Relaxed structures: Sn3Si

In Sn3Si, every Si atom was replaced by C or Ge. Each began in the structure of Sn3Si, and the atoms and the lattice relaxed within its symmetry.

Sn3C (P3m1), unstable to distortion according to a learned potential, relaxed in PBE (GPAW):
{"group": "P3m1", "cell": {"a": 3.473, "c": 9.312}, "sites": [["C", "1b", "1/3", "2/3", 0.4342], ["Sn", "1b", "1/3", "2/3", 0.1997], ["Sn", "1c", "2/3", "1/3", 0.5223], ["Sn", "1c", "2/3", "1/3", 0.8437]]}

Sn3Ge (P3m1), relaxed in PBE (GPAW):
{"group": "P3m1", "cell": {"a": 4.526, "c": 7.466}, "sites": [["Ge", "1b", "1/3", "2/3", 0.4379], ["Sn", "1b", "1/3", "2/3", 0.0764], ["Sn", "1c", "2/3", "1/3", 0.5501], ["Sn", "1c", "2/3", "1/3", 0.9356]]}

Sn3Ge (P3m1), held on the lattice of Sn3Si, relaxed in PBE (GPAW):
{"group": "P3m1", "cell": {"a": 4.469, "c": 7.394}, "sites": [["Ge", "1b", "1/3", "2/3", 0.4382], ["Sn", "1b", "1/3", "2/3", 0.0771], ["Sn", "1c", "2/3", "1/3", 0.55], ["Sn", "1c", "2/3", "1/3", 0.9347]]}
